Tetragonal CsCaH2F from first principles

The starting structure is a calculated one from the Alexandria database (agm001606645).

r2SCAN: meta-GGA DFT (our DFT code), gave the structure
HSE06: hybrid DFT (VASP), at the r2SCAN geometry
PBEsol: plane-wave DFT (our DFT code), relaxed for itself
RPA@r2SCAN: random-phase approximation (VASP), at the r2SCAN geometry

Computing times, on virtual CPUs of a shared AMD EPYC server
Method | k-points | One run
r2SCAN (our DFT code) | 6×6×6 | 16 s on 1 CPU
PBEsol (our DFT code) | 6×6×6 | 13 s on 1 CPU
r2SCAN+D3(BJ)-ATM (our DFT code) | 6×6×6 | 16 s on 1 CPU
DD-PBE0 (our DFT code) | 4×4×4 | 19 s on 1 CPU
HSE06 (VASP) | 4×4×4 | not given
RPA@r2SCAN (VASP) | n/a | not given
One run is the wall time to compute the 5-atom cell from scratch, at fixed geometry with those k-points, plus any analysis of its bands, orbitals and charges, which differs between methods. One run of DD-PBE0 (our DFT code) leaves out the run for its permittivity. Semilocal runs correct the energies, forces and stresses of HSE06 (VASP) for a coarse k-mesh, and a single run's time leaves them out. The RPA's time for a cell covers about twenty starts of its program, on the primitive cell and several k-meshes, which count as one run.

The RPA's numerical error is about 5 meV per atom in a crystal with a clear gap and 15 in one without, or at times three times that, so it doesn't resolve smaller differences. The HSE06 k-mesh is coarse, which can put its gap about 0.05 eV off.

The crystal is tetragonal (P4/mmm). Its primitive cell in POSCAR format:
CsCaH2F
1.0
4.5869 0 0
0 4.5869 0
0 0 4.5192
H F Ca Cs
2 1 1 1
Direct
0 0.5 0.5
0.5 0 0.5
0.5 0.5 0
0.5 0.5 0.5
0 0 0

Ca has 2 F at 2.26 and 4 H at 2.29 Å.

Band gap (eV): r2SCAN gives 3.54, HSE06 gives 4.21, PBEsol gives 2.79
Formation energy (eV/atom): r2SCAN gives −1.587, PBEsol gives −1.455, RPA@r2SCAN gives −1.573
Volume per atom (Å³): r2SCAN gives 19.02, PBEsol gives 18.48
Mean static permittivity: r2SCAN gives 8.2, PBEsol gives 9.4
Bulk modulus (GPa): PBEsol gives 32
Harmonic-mean electron mass (m_e): r2SCAN gives 0.458, HSE06 gives 0.429, PBEsol gives 0.427
Harmonic-mean hole mass (m_e): r2SCAN gives 0.78, HSE06 gives 0.74, PBEsol gives 0.67

In r2SCAN the gap is direct; the valence edge is mainly H s. The hybrid DD-PBE0 in our DFT code disagrees on the band gap, giving 5.64 eV. The cohesive energies that follow leave out zero-point motion and spin-orbit coupling. Auxiliary-field quantum Monte Carlo (AFQMC, in our DFT code with VASP) gives a cohesive energy of 3.23 ± 0.05 eV/atom at the r2SCAN geometry, while PBEsol gives 3.23, r2SCAN gives 3.25, Hartree-Fock gives 2.37 and the RPA on Hartree-Fock's orbitals gives 3.07.

At 0 K, r2SCAN finds no imaginary vibration at the zone centre.